Relaxed structures: MoSe2

Biaxial strain was applied to MoSe2 in the (0001) plane. Positive strain is tensile. The atoms and the rest of the lattice relaxed, so that the only stress is the imposed one.

MoSe2 (R3m), -0.5% biaxial strain in the (0001) plane, relaxed in rev-vdW-DF2 (VASP):
{"group": "R3m", "cell": {"a": 3.29, "c": 19.523}, "sites": [["Mo", "3a", 0, 0, 0.0003], ["Se", "3a", 0, 0, 0.5808], ["Se", "3a", 0, 0, 0.753]]}

MoSe2 (R3m), +0.5% biaxial strain in the (0001) plane, relaxed in rev-vdW-DF2 (VASP):
{"group": "R3m", "cell": {"a": 3.323, "c": 19.392}, "sites": [["Mo", "3a", 0, 0, 0.0003], ["Se", "3a", 0, 0, 0.5808], ["Se", "3a", 0, 0, 0.753]]}

MoSe2 (R3m), +1% biaxial strain in the (0001) plane, relaxed in rev-vdW-DF2 (VASP):
{"group": "R3m", "cell": {"a": 3.34, "c": 19.326}, "sites": [["Mo", "3a", 0, 0, 0.0003], ["Se", "3a", 0, 0, 0.5808], ["Se", "3a", 0, 0, 0.753]]}

MoSe2 (R3m), +1% biaxial strain in the (0001) plane, other dimensions held, relaxed in rev-vdW-DF2 (VASP):
{"group": "R3m", "cell": {"a": 3.34, "c": 19.458}, "sites": [["Mo", "3a", 0, 0, 0.0003], ["Se", "3a", 0, 0, 0.5813], ["Se", "3a", 0, 0, 0.7524]]}
